Trigonal Co4PtNi2 from first principles

The starting structure is that of Co (Fm-3m), with 2/7 of the Co replaced by Ni and 1/7 of the Co replaced by Pt in one ordered arrangement.

Method
The geometry is from r2SCAN (our DFT code, 500 eV cutoff) under symmetry constraints. Values from PBEsol (our DFT code) and the machine-learned potential MACE-MPA-0 follow a separate relaxation.

Computing times, on virtual CPUs of a shared AMD EPYC server
Method | k-points | One run
r2SCAN (our DFT code) | 16×16×16 | 2.8 min on 8 CPUs
r2SCAN (VASP) | 16×16×16 | not given
PBEsol (our DFT code) | 16×16×16 | 2.6 min on 4 CPUs
r2SCAN (our DFT code, second run) | 16×16×16 | 3 min on 4 CPUs
MACE-MPA-0 | n/a | under 1 s on 1 CPU
One run is the wall time to compute the 7-atom cell from scratch, at fixed geometry with those k-points, plus any analysis of its bands, orbitals and charges, which differs between methods.

r2SCAN tends to overstate a metal's moments. The density of states is a broadened average over interpolated bands, and can be 20% or more from the value at the Fermi level itself. The spins were started parallel, and another order may lie lower.

Structure
The crystal is trigonal (R3m). Its primitive cell in JSON:
{"lattice_angstrom": [[1.278, 2.2135, 0.0], [-1.278, 2.2135, 0.0], [0.0, -1.4757, 14.3514]], "species": ["Co", "Co", "Co", "Co", "Ni", "Ni", "Pt"], "fractional": [[0.2816, 0.2816, 0.8448], [0.1437, 0.1437, 0.4312], [0.4307, 0.4307, 0.2921], [0.7184, 0.7184, 0.1552], [0.5694, 0.5694, 0.7081], [0.8564, 0.8564, 0.5692], [0.9998, 0.9998, 0.9994]]}

Properties
Property | r2SCAN | PBEsol | MACE-MPA-0
Formation energy (eV/atom) | 0.035 | 0.060 | 0.048
Spin moment per atom (μB) | 1.31 | 1.20 | n/a
Volume per atom (Å³) | 11.60 | 11.35 | 11.91
Bulk modulus (GPa) | n/a | n/a | 202
Density of states at E_F (states/eV per atom) | 0.96 | 1.16 | n/a
Highest phonon at Γ (cm⁻¹) | n/a | 295 | 252

It has no band gap in r2SCAN, and the states at the Fermi level are mainly Co d and Ni d.

Stability
At 0 K, PBEsol finds no imaginary vibration at the zone centre. In r2SCAN it is unstable against its elements.